Relaxed structures from a DFT study of InGaZnO4 (R3m) with Sn on 25% of the In sites (3.1×10²¹ cm⁻³); crystal with Ga and Zn in separate layers, periodic array of neutral dopants, at the undoped r2SCAN lattice

They can include metastable forms, forms that only their symmetry keeps from distorting, and reference structures, such as a clean host or a free molecule. Many lattices were held, and may come from another functional.

A doped cell (Ga4In3SnZn4O16), relaxed in r2SCAN on the undoped crystal's lattice:
{"group": "R3m", "cell": {"a": 6.621, "c": 25.765}, "sites": [["Ga", "3a", 0, 0, 0.568], ["Ga", "9b", 0.0009, 0.5004, 0.5698], ["In", "9b", 0.0004, 0.5002, 0.7846], ["O", "3a", 0, 0, 0.0779], ["O", "3a", 0, 0, 0.4915], ["O", "3a", 0, 0, 0.6442], ["O", "3a", 0, 0, 0.9044], ["O", "9b", 0.0018, 0.5009, 0.9011], ["O", "9b", 0.014, 0.507, 0.4924], ["O", "9b", 0.1674, 0.3348, 0.9795], ["O", "9b", 0.173, 0.346, 0.4105], ["Sn", "3a", 0, 0, 0.7843], ["Zn", "3a", 0, 0, 0.0009], ["Zn", "9b", 0.1676, 0.3352, 0.3334]]}
